Relaxed structures: ScAlN2

In ScAlN2, every Sc atom was replaced by Ga or Y. Each began in the structure of ScAlN2, and the atoms and the lattice relaxed within its symmetry.

ScAlN2 (C2/m), relaxed in r2SCAN (VASP):
{"group": "C2/m", "cell": {"a": 10.577, "b": 3.468, "c": 6.183, "beta": 125.26}, "sites": [["Al", "4i", 0.1312, 0.5, 0.2932], ["N", "4i", 0.1219, 0.5, 0.9756], ["N", "4i", 0.132, 0, 0.4494], ["Sc", "4i", 0.1202, 0, 0.7907]]}

ScAlN2 (C2/m), relaxed in LDA (GPAW):
{"group": "C2/m", "cell": {"a": 10.39, "b": 3.437, "c": 6.115, "beta": 125.27}, "sites": [["Al", "4i", 0.1293, 0.5, 0.2921], ["N", "4i", 0.1214, 0.5, 0.972], ["N", "4i", 0.1315, 0, 0.4514], ["Sc", "4i", 0.121, 0, 0.7899]]}

GaAlN2 (C2/m), unstable to distortion according to a learned potential, relaxed in r2SCAN (VASP):
{"group": "C2/m", "cell": {"a": 10.505, "b": 3.3, "c": 5.718, "beta": 122.59}, "sites": [["Al", "4i", 0.127, 0, 0.4593], ["Ga", "4i", 0.1231, 0.5, 0.9578], ["N", "4i", 0.1156, 0, 0.7792], ["N", "4i", 0.1337, 0.5, 0.3036]]}

GaAlN2 (C2/m), unstable to distortion according to a learned potential, relaxed in PBEsol (VASP):
{"group": "C2/m", "cell": {"a": 10.535, "b": 3.298, "c": 5.717, "beta": 122.48}, "sites": [["Al", "4i", 0.127, 0.5, 0.9592], ["Ga", "4i", 0.1229, 0, 0.4574], ["N", "4i", 0.1147, 0.5, 0.2793], ["N", "4i", 0.1344, 0, 0.8028]]}

GaAlN2 (C2/m), unstable to distortion according to a learned potential, relaxed in LDA (GPAW):
{"group": "C2/m", "cell": {"a": 10.385, "b": 3.316, "c": 5.745, "beta": 123.29}, "sites": [["Al", "4i", 0.126, 0.5, 0.958], ["Ga", "4i", 0.1247, 0, 0.46], ["N", "4i", 0.1177, 0.5, 0.279], ["N", "4i", 0.132, 0, 0.8047]]}

YAlN2 (C2/m), relaxed in r2SCAN (VASP):
{"group": "C2/m", "cell": {"a": 11.565, "b": 3.454, "c": 6.477, "beta": 120.26}, "sites": [["Al", "4i", 0.1692, 0.5, 0.3311], ["N", "4i", 0.1351, 0, 0.44], ["N", "4i", 0.1537, 0.5, 0.0379], ["Y", "4i", 0.1113, 0, 0.8083]]}

YAlN2 (C2/m), relaxed in LDA (GPAW):
{"group": "C2/m", "cell": {"a": 11.378, "b": 3.423, "c": 6.405, "beta": 120.94}, "sites": [["Al", "4i", 0.1647, 0.5, 0.3264], ["N", "4i", 0.1342, 0, 0.4413], ["N", "4i", 0.1511, 0.5, 0.0309], ["Y", "4i", 0.1117, 0, 0.8038]]}

GaAlN2 (C2/m), held on the lattice of ScAlN2, relaxed in r2SCAN (VASP):
{"group": "C2/m", "cell": {"a": 10.577, "b": 3.468, "c": 6.183, "beta": 125.25}, "sites": [["Al", "4i", 0.1266, 0.5, 0.2943], ["Ga", "4i", 0.1233, 0, 0.7879], ["N", "4i", 0.1163, 0.5, 0.9534], ["N", "4i", 0.133, 0, 0.4663]]}

GaAlN2 (C2/m), held on the lattice of ScAlN2, relaxed in PBEsol (VASP):
{"group": "C2/m", "cell": {"a": 10.505, "b": 3.468, "c": 6.173, "beta": 125.28}, "sites": [["Al", "4i", 0.1262, 0.5, 0.2942], ["Ga", "4i", 0.1238, 0, 0.788], ["N", "4i", 0.1166, 0.5, 0.9529], ["N", "4i", 0.1328, 0, 0.4668]]}

GaAlN2 (C2/m), held on the lattice of ScAlN2, relaxed in LDA (GPAW):
{"group": "C2/m", "cell": {"a": 10.39, "b": 3.437, "c": 6.115, "beta": 125.27}, "sites": [["Al", "4i", 0.1259, 0.5, 0.2931], ["Ga", "4i", 0.1244, 0, 0.7886], ["N", "4i", 0.1183, 0.5, 0.9577], ["N", "4i", 0.1313, 0, 0.4623]]}
